Mg3Y3AgZn2 (P-62m)

The starting structure is a calculated one from the Open Quantum Materials Database.

We optimised the atoms and lattice with plane-wave r2SCAN in VASP, keeping the symmetry. We then ran the hybrid HSE06 (VASP) on the result. For comparison we relaxed it with PBEsol (VASP) and the machine-learned potential SevenNet-l3i5.

Computing times, on virtual CPUs of a shared Intel Xeon server
Method | k-points | One run
r2SCAN (VASP) | 5×5×8 | not given
r2SCAN (GPAW) | 5×5×8 | 17 min on 8 CPUs
PBEsol (VASP) | 5×5×8 | not given
OFR2 (VASP) | 5×5×8 | not given
HSE06 (VASP) | 6×6×8 | not given
SevenNet-l3i5 | n/a | under 1 s on 1 CPU
One run is the wall time to compute the 9-atom cell from scratch, at fixed geometry with those k-points, plus any analysis of its bands, orbitals and charges, which differs between methods. HSE06 (VASP) takes its exact exchange from every second k-point along each axis.

HSE06 tends to make a metal's bands too wide and its moments too large, so a GGA is often nearer to measurement. The density of states is a broadened average over interpolated bands, and can be 20% or more from the value at the Fermi level itself.

The crystal is hexagonal (P-62m). Its primitive cell in extended XYZ format, in Å:
9
Lattice="7.5411 0 0 -3.7705 6.5308 0 0 0 4.1844" pbc="T T T"
Mg 5.682 0 2.092
Mg 0.929 1.61 2.092
Mg -2.841 4.921 2.092
Zn 0 4.354 2.092
Zn 3.771 2.177 2.092
Y 3.131 0 0
Y 2.205 3.819 0
Y -1.565 2.711 0
Ag 0 0 0

Property | r2SCAN | HSE06 | PBEsol | SevenNet-l3i5
Formation energy (eV/atom) | −0.329 | n/a | −0.292 | −0.314
Volume per atom (Å³) | 22.90 | n/a | 22.25 | 23.20
Bulk modulus (GPa) | n/a | n/a | 61 | 55
Density of states at E_F (states/eV per atom) | 0.76 | 0.58 | 0.91 | n/a
Shear modulus (GPa) | n/a | n/a | 27 | 14
Debye temperature from elasticity (K) | n/a | n/a | 279 | 204
Highest phonon at Γ (cm⁻¹) | n/a | n/a | 259 | 224

It has no band gap in r2SCAN. It has none in HSE06 either.

At 0 K, PBEsol finds no imaginary vibration at the zone centre.